Relaxed structures: MnO2

One point defect at a time was put into MnO2: Li interstitial; F interstitial. The perfect cell has 24 atoms. Its lattice was held, and the atoms relaxed.

A neutral Li interstitial in MnO2 (Pnnm), 24-atom cell, spin-polarized, relaxed in PBEsol:
{"group": "C2/m", "cell": {"a": 8.653, "b": 11.312, "c": 6.179, "beta": 134.44}, "sites": [["Li", "2d", 0, 0.5, 0.5], ["Mn", "4f", 0.25, 0.25, 0.5], ["Mn", "4i", 0.2352, 0, 0.5], ["Mn", "8j", 0.2495, 0.1266, 0.9961], ["O", "4i", 0.0508, 0.5, 0.8313], ["O", "4i", 0.0574, 0, 0.8175], ["O", "8j", 0.0521, 0.2502, 0.8188], ["O", "8j", 0.2298, 0.1271, 0.6795], ["O", "8j", 0.2322, 0.3784, 0.677]]}

A neutral F interstitial in MnO2 (Pnnm), 24-atom cell, spin-polarized, relaxed in PBEsol:
{"group": "C2", "cell": {"a": 8.653, "b": 11.312, "c": 6.179, "beta": 134.44}, "sites": [["F", "2b", 0, 0.6217, 0.5], ["Mn", "4c", 0.2416, 0.9966, 0.979], ["Mn", "4c", 0.2417, 0.2492, 0.9791], ["Mn", "4c", 0.242, 0.1229, 0.4766], ["Mn", "4c", 0.2499, 0.8729, 0.5], ["O", "4c", 0.0489, 0.123, 0.7883], ["O", "4c", 0.0537, 0.3787, 0.7943], ["O", "4c", 0.0539, 0.8673, 0.7942], ["O", "4c", 0.0706, 0.6232, 0.8723], ["O", "4c", 0.2184, 0.993, 0.2653], ["O", "4c", 0.2197, 0.2527, 0.2664], ["O", "4c", 0.2432, 0.2484, 0.6806], ["O", "4c", 0.2434, 0.9976, 0.6809]]}
